Relaxed structures: Pt4Cu3Al

Films of Pt4Cu3Al with (100) faces were cut to different thicknesses. Each has the bulk's composition, and bare surfaces. Indices refer to the conventional cell of the ordered crystal (I4/mmm). On the tetragonal axes of the simpler crystal in which Al and Cu aren't told apart, (100) is of the type {110}. The in-plane lattice was held at the bulk's, and all atoms relaxed.

The (100) surface of Pt4Cu3Al (C2/m), 3.9 Å film, relaxed in r2SCAN:
16
Lattice="13.7877 0.0099 0 -0.0004 3.9712 0 0 0 14.9736" pbc="T T F"
Cu 6.896 1.988 6.22
Pt 5.207 3.973 6.457
Pt 8.584 3.975 6.457
Al 0.002 1.983 6.642
Cu 3.438 1.986 6.623
Cu 10.355 1.991 6.623
Pt 1.518 3.97 6.616
Pt 12.274 3.978 6.616
Al 6.896 3.974 8.331
Pt 5.38 1.988 8.358
Pt 8.412 1.989 8.358
Cu 3.46 3.971 8.351
Cu 10.331 3.977 8.351
Pt 1.691 1.984 8.517
Pt 12.102 1.992 8.517
Cu 0.002 3.969 8.753

The (100) surface of Pt4Cu3Al (C2/m), 3.9 Å film, relaxed in PBEsol:
16
Lattice="13.7589 0.009 0 -0.0007 3.9492 0 0 0 14.9736" pbc="T T F"
Cu 6.882 1.977 6.256
Pt 5.207 3.951 6.484
Pt 8.556 3.952 6.484
Al 0.002 1.972 6.591
Cu 3.426 1.975 6.609
Cu 10.337 1.979 6.608
Pt 1.55 3.948 6.615
Pt 12.213 3.955 6.615
Pt 5.334 1.976 8.359
Pt 8.43 1.977 8.359
Cu 3.457 3.949 8.365
Al 6.881 3.951 8.383
Cu 10.305 3.954 8.365
Pt 1.676 1.973 8.49
Pt 12.087 1.981 8.49
Cu 0.002 3.947 8.718

The (100) surface of Pt4Cu3Al (C2/m), 5.9 Å film, relaxed in r2SCAN:
24
Lattice="13.7877 0.0099 0 -0.0004 3.9712 0 0 0 16.9466" pbc="T T F"
Cu 6.897 1.988 6.406
Al 0.003 1.983 6.48
Cu 3.453 1.985 6.535
Cu 10.341 1.99 6.535
Pt 1.616 3.969 6.507
Pt 12.177 3.977 6.507
Pt 5.233 3.972 6.592
Pt 8.561 3.974 6.592
Pt 1.704 1.984 8.473
Pt 5.207 1.987 8.473
Pt 8.587 1.989 8.473
Pt 12.09 1.991 8.473
Cu 0.003 3.968 8.473
Cu 3.41 3.971 8.473
Al 6.897 3.973 8.473
Cu 10.384 3.976 8.473
Cu 3.453 1.985 10.412
Cu 10.341 1.99 10.412
Pt 1.616 3.969 10.44
Pt 5.233 3.972 10.354
Pt 8.561 3.974 10.354
Pt 12.177 3.977 10.44
Al 0.003 1.983 10.467
Cu 6.897 1.988 10.54

The (100) surface of Pt4Cu3Al (C2/m), 5.9 Å film, relaxed in PBEsol:
24
Lattice="13.7589 0.009 0 -0.0007 3.9492 0 0 0 16.9466" pbc="T T F"
Cu 6.882 1.976 6.424
Al 0.003 1.972 6.492
Cu 3.451 1.974 6.532
Cu 10.313 1.978 6.532
Pt 1.65 3.947 6.536
Pt 12.114 3.954 6.536
Pt 5.217 3.95 6.598
Pt 8.546 3.952 6.598
Pt 1.708 1.973 8.473
Pt 5.186 1.975 8.473
Pt 8.579 1.977 8.473
Pt 12.056 1.98 8.473
Cu 0.003 3.946 8.473
Cu 3.419 3.948 8.474
Al 6.882 3.951 8.473
Cu 10.345 3.953 8.473
Pt 5.218 3.95 10.348
Pt 8.547 3.952 10.348
Cu 3.451 1.974 10.415
Cu 10.313 1.978 10.415
Pt 1.65 3.947 10.41
Pt 12.114 3.954 10.41
Al 0.003 1.972 10.455
Cu 6.882 1.976 10.523

The (100) surface of Pt4Cu3Al (C2/m), 7.9 Å film, relaxed in r2SCAN:
32
Lattice="13.7877 0.0099 0 -0.0004 3.9712 0 0 0 18.9197" pbc="T T F"
Cu 6.898 1.987 6.406
Al 0.004 1.982 6.528
Cu 3.433 1.984 6.516
Cu 10.363 1.989 6.516
Pt 1.592 3.968 6.527
Pt 12.203 3.976 6.527
Pt 5.245 3.971 6.566
Pt 8.55 3.973 6.566
Pt 5.168 1.986 8.45
Pt 8.628 1.988 8.45
Cu 3.414 3.97 8.392
Cu 10.381 3.975 8.392
Pt 1.714 1.983 8.508
Pt 12.081 1.991 8.508
Cu 0.004 3.967 8.545
Al 6.898 3.972 8.458
Cu 6.898 1.987 10.375
Pt 5.187 3.971 10.411
Pt 8.608 3.974 10.411
Al 0.004 1.982 10.461
Cu 3.488 1.984 10.527
Cu 10.308 1.989 10.527
Pt 1.733 3.969 10.47
Pt 12.062 3.976 10.47
Pt 1.656 1.983 12.353
Pt 5.309 1.986 12.392
Pt 8.486 1.988 12.392
Pt 12.139 1.991 12.353
Cu 3.469 3.97 12.404
Al 6.898 3.972 12.392
Cu 10.326 3.975 12.404
Cu 0.004 3.967 12.513

The (100) surface of Pt4Cu3Al (C2/m), 7.9 Å film, relaxed in PBEsol:
32
Lattice="13.7589 0.009 0 -0.0007 3.9492 0 0 0 18.9197" pbc="T T F"
Cu 6.883 1.975 6.438
Al 0.004 1.971 6.522
Cu 3.431 1.973 6.524
Cu 10.335 1.978 6.524
Pt 1.618 3.946 6.552
Pt 5.221 3.949 6.585
Pt 8.544 3.951 6.585
Pt 12.148 3.953 6.552
Cu 3.413 3.948 8.415
Cu 10.352 3.952 8.415
Pt 1.715 1.972 8.505
Pt 5.151 1.974 8.461
Pt 8.615 1.976 8.461
Pt 12.052 1.979 8.505
Cu 0.003 3.945 8.542
Al 6.883 3.95 8.469
Cu 6.883 1.975 10.378
Pt 5.172 3.949 10.414
Pt 8.594 3.951 10.414
Al 0.004 1.971 10.451
Cu 3.473 1.973 10.505
Cu 10.293 1.978 10.505
Pt 1.736 3.947 10.459
Pt 12.03 3.953 10.459
Pt 1.665 1.972 12.335
Pt 12.101 1.979 12.335
Pt 5.269 1.974 12.368
Pt 8.498 1.976 12.368
Cu 3.455 3.948 12.396
Al 6.883 3.95 12.398
Cu 10.31 3.952 12.396
Cu 0.003 3.945 12.482

The (100) surface of Pt4Cu3Al (C2/m), 9.9 Å film, relaxed in r2SCAN:
40
Lattice="13.7877 0.0099 0 -0.0004 3.9712 0 0 0 20.8928" pbc="T T F"
Cu 6.899 1.986 6.403
Al 0.005 1.981 6.514
Cu 3.457 1.984 6.531
Cu 10.34 1.988 6.531
Pt 1.613 3.968 6.522
Pt 12.184 3.976 6.522
Pt 5.252 3.971 6.562
Pt 8.544 3.973 6.562
Cu 3.439 3.969 8.399
Cu 10.358 3.974 8.399
Pt 1.712 1.982 8.489
Pt 5.21 1.985 8.465
Pt 8.587 1.987 8.465
Pt 12.085 1.99 8.489
Cu 0.004 3.967 8.526
Al 6.898 3.972 8.47
Al 0.005 1.981 10.446
Cu 3.487 1.984 10.446
Cu 6.899 1.986 10.446
Cu 10.31 1.988 10.446
Pt 1.752 3.968 10.446
Pt 5.192 3.971 10.446
Pt 8.604 3.973 10.446
Pt 12.044 3.975 10.446
Pt 1.712 1.982 12.404
Pt 5.21 1.985 12.427
Pt 8.587 1.987 12.427
Pt 12.085 1.99 12.404
Cu 0.004 3.967 12.366
Al 6.898 3.972 12.423
Cu 3.439 3.969 12.493
Cu 10.358 3.974 12.493
Pt 5.252 3.971 14.331
Pt 8.544 3.973 14.331
Al 0.005 1.981 14.379
Cu 3.457 1.984 14.362
Cu 10.34 1.988 14.362
Pt 1.613 3.968 14.371
Pt 12.184 3.976 14.371
Cu 6.899 1.986 14.49

The (100) surface of Pt4Cu3Al (C2/m), 9.9 Å film, relaxed in PBEsol:
40
Lattice="13.7589 0.009 0 -0.0007 3.9492 0 0 0 20.8928" pbc="T T F"
Cu 6.884 1.975 6.443
Al 0.005 1.97 6.52
Cu 3.452 1.972 6.545
Cu 10.316 1.977 6.545
Pt 1.634 3.946 6.553
Pt 5.228 3.948 6.583
Pt 8.54 3.95 6.583
Pt 12.134 3.953 6.553
Cu 3.435 3.947 8.423
Cu 10.332 3.951 8.423
Pt 1.713 1.971 8.497
Pt 5.187 1.974 8.477
Pt 8.581 1.976 8.477
Pt 12.055 1.978 8.497
Cu 0.004 3.945 8.533
Al 6.884 3.949 8.481
Al 0.005 1.97 10.446
Cu 3.476 1.972 10.446
Cu 6.884 1.975 10.446
Cu 10.292 1.977 10.446
Pt 1.752 3.946 10.446
Pt 5.175 3.948 10.446
Pt 8.592 3.95 10.446
Pt 12.015 3.952 10.446
Pt 1.713 1.971 12.396
Pt 5.187 1.974 12.415
Pt 8.581 1.976 12.415
Pt 12.055 1.978 12.396
Cu 0.004 3.945 12.36
Al 6.884 3.949 12.412
Cu 3.435 3.947 12.47
Cu 10.332 3.951 12.47
Cu 3.452 1.972 14.348
Cu 10.316 1.977 14.348
Pt 1.634 3.946 14.34
Pt 5.228 3.948 14.31
Pt 8.54 3.95 14.31
Pt 12.134 3.953 14.34
Al 0.005 1.97 14.373
Cu 6.884 1.975 14.449
